Triclinic ZnCd2Hg3Te6 from first principles

This crystal was built from ZnTe (P63mc) by replacing 50% of the Zn by Hg in an ordered pattern, then replacing 66.7% of the Zn by Cd in an ordered pattern.

VASP relaxed the cell in r2SCAN, with PBE PAW potentials (Zn, Cd, Te, Hg), a 450 eV cutoff, Gaussian smearing of 0.02 eV. That geometry also served for the hybrid HSEsol (VASP). A copy was also relaxed with PBEsol (GPAW).

Computing times, on virtual CPUs of a shared Intel Xeon server
Method | k-points | One run
r2SCAN (VASP) | 4×4×4 | not given
r2SCAN (GPAW) | 4×4×4 | 39 min on 8 CPUs
PBEsol (GPAW) | 4×4×4 | 4.6 min on 8 CPUs
HSEsol (VASP) | 2×2×2 | not given
One run is the wall time to compute the 12-atom cell from scratch, at fixed geometry with those k-points, plus any analysis of its bands, orbitals and charges, which differs between methods.

Spin-orbit coupling is left out of the properties listed below, though the crystal holds Hg and Te.

The crystal is triclinic (P1). Its primitive cell in extended XYZ format, in Å:
12
Lattice="0.0002 0.0016 7.528 -0.0002 7.9356 0.0017 -6.8694 -3.9676 -0.001" pbc="T T T"
Cd -6.867 -1.274 0.012
Cd -4.581 -2.64 3.758
Hg -4.632 2.616 0.022
Hg -2.244 6.584 0.022
Hg -2.287 1.325 3.77
Zn -6.867 1.326 3.738
Te -6.865 -1.184 2.851
Te -4.694 2.586 2.864
Te -2.175 6.547 2.864
Te -4.584 -2.645 6.601
Te -2.288 1.325 6.617
Te -0.002 5.284 6.407

Property | r2SCAN | HSEsol | PBEsol
Band gap (eV) | 0.39 | 0.63 | 0.07
Formation energy (eV/atom) | −0.368 | n/a | −0.269
Volume per atom (Å³) | 34.20 | n/a | 33.07
Harmonic-mean electron mass (m_e) | 0.037 | n/a | n/a

In r2SCAN the gap is direct in this ordered cell; the valence edge is mainly Te p; the conduction edge is mainly Te s and Hg s. In GPAW, r2SCAN gives a band gap of 0.48 eV.

At 0 K, the machine-learned potential MACE-MPA-0 finds no imaginary vibration at the zone centre.